Crystal record: In3B4P6As (R3m)

This crystal was modelled from In3Al4P6As (R3m; itself made from AlP by substitution) by replacing Al by B.

The geometry is from r2SCAN (our DFT code, 500 eV cutoff) under symmetry constraints. Single-point runs followed with the hybrid HSE06 (our DFT code). Values from PBEsol (our DFT code) follow a separate relaxation.

Computing times, on virtual CPUs of a shared AMD EPYC server
Method | k-points | One run
r2SCAN (our DFT code) | 10×10×10 | 2.4 min on 2 CPUs
r2SCAN (VASP) | 10×10×10 | not given
PBEsol (our DFT code) | 10×10×10 | 3.2 min on 1 CPU
HSE06 (our DFT code) | 6×6×6 | 1.7 min on 8 CPUs
One run is the wall time to compute the 14-atom cell from scratch, at fixed geometry with those k-points, plus any analysis of its bands, orbitals and charges, which differs between methods.

The formation energy's elemental references include orthorhombic P. The density of states is a broadened average over interpolated bands, and can be 20% or more from the value at the Fermi level itself.

Band gap (eV): r2SCAN gives 0.03, HSE06 gives 0.36, PBEsol gives 0.00
Formation energy (eV/atom): r2SCAN gives 0.039, PBEsol gives 0.108
Volume per atom (Å³): r2SCAN gives 17.49, PBEsol gives 16.98
Density of states within 0.4 eV of E_F (states/eV per atom): PBEsol gives 0.19

The r2SCAN gap is so narrow that the bands may be crossed or inverted.

At 0 K, the machine-learned potential PET-OMat-S finds no imaginary vibration in a supercell of 56 atoms. In r2SCAN it is unstable against its elements.

{"space_group": "R3m (No. 160, hexagonal axes)", "abc_angstrom": [3.617, 3.617, 64.836], "angles": [90, 90, 120], "sites": [["B", "3a", 0, 0, 0.5682], ["B", "3a", 0, 0, 0.1375], ["B", "3a", 0, 0, 0.4312], ["B", "3a", 0, 0, 0.7249], ["P", "3a", 0, 0, 0.3219], ["P", "3a", 0, 0, 0.5981], ["P", "3a", 0, 0, 0.8921], ["P", "3a", 0, 0, 0.1675], ["P", "3a", 0, 0, 0.4613], ["P", "3a", 0, 0, 0.755], ["As", "3a", 0, 0, 0.048], ["In", "3a", 0, 0, 0.0076], ["In", "3a", 0, 0, 0.2837], ["In", "3a", 0, 0, 0.8531]]}